Monoclinic CaAlInO4 from first principles

This crystal was built from CaAl2O4 (P21/m) by replacing 50% of the Al by In in an ordered pattern.

r2SCAN: meta-GGA DFT (our DFT code), gave the structure
HSE06: hybrid DFT (our DFT code), relaxed for itself
PBEsol: plane-wave DFT (our DFT code), relaxed for itself
MACE-MPA-0: machine-learned potential, relaxed for itself

Computing times, on virtual CPUs of a shared AMD EPYC server
Method | k-points | One run
r2SCAN (our DFT code) | 5×7×4 | 68 s on 1 CPU
PBEsol (our DFT code) | 5×7×4 | 47 s on 1 CPU
r2SCAN+D4 (our DFT code) | 5×7×4 | 36 s on 1 CPU
rMS-RPBEl (VASP) | 5×7×4 | not given
DD-r2SCANH (VASP) | 3×4×2 | not given
HSE06 (our DFT code) | 3×4×2 | 54 s on 1 CPU
MACE-MPA-0 | n/a | under 1 s on 1 CPU
One run is the wall time to compute the 14-atom cell from scratch, at fixed geometry with those k-points, plus any analysis of its bands, orbitals and charges, which differs between methods. One run of DD-r2SCANH (VASP) leaves out the run for its permittivity. Semilocal runs correct the energies, forces and stresses of HSE06 (our DFT code) for a coarse k-mesh, and a single run's time leaves them out.

The HSE06 k-mesh is coarse, which can put its gap about 0.05 eV off.

The crystal is monoclinic, P21/m (No. 11), with a = 6.002 Å, b = 3.942 Å, c = 7.370 Å, β = 103.0°. Its sites are O 2e (0.008, 3/4, 0.680), 2e (0.126, 3/4, 0.083), 2e (0.423, 1/4, 0.321), 2e (0.665, 3/4, 0.056); In 2e (0.662, 1/4, 0.148); Al 2e (0.148, 1/4, 0.116); Ca 2e (0.230, 3/4, 0.420).

At 0 K, r2SCAN finds no imaginary vibration at the zone centre. Its r2SCAN energy of mixing from CaAl2O4 and CaIn2O4 in the P21/m structure is +30 meV/atom.

Property | r2SCAN | HSE06 | PBEsol | MACE-MPA-0
Band gap (eV) | 3.50 | 4.48 | 2.86 | n/a
Formation energy (eV/atom) | −2.717 | −2.528 | −2.524 | −2.597
Volume per atom (Å³) | 12.13 | 12.13 | 12.09 | 12.83
Mean static permittivity | 12.4 | n/a | 13.3 | n/a
Bulk modulus (GPa) | n/a | 125 | 126 | 63
Harmonic-mean electron mass (m_e) | 0.371 | 0.368 | 0.350 | n/a
Long-wavelength refractive index | 1.86 | n/a | 1.95 | n/a
Shear modulus (GPa) | n/a | 48 | 49 | 33

In r2SCAN the gap is direct; the valence edge is mainly O p. The hybrid DD-r2SCANH in the program VASP disagrees on the band gap, giving 5.85 eV.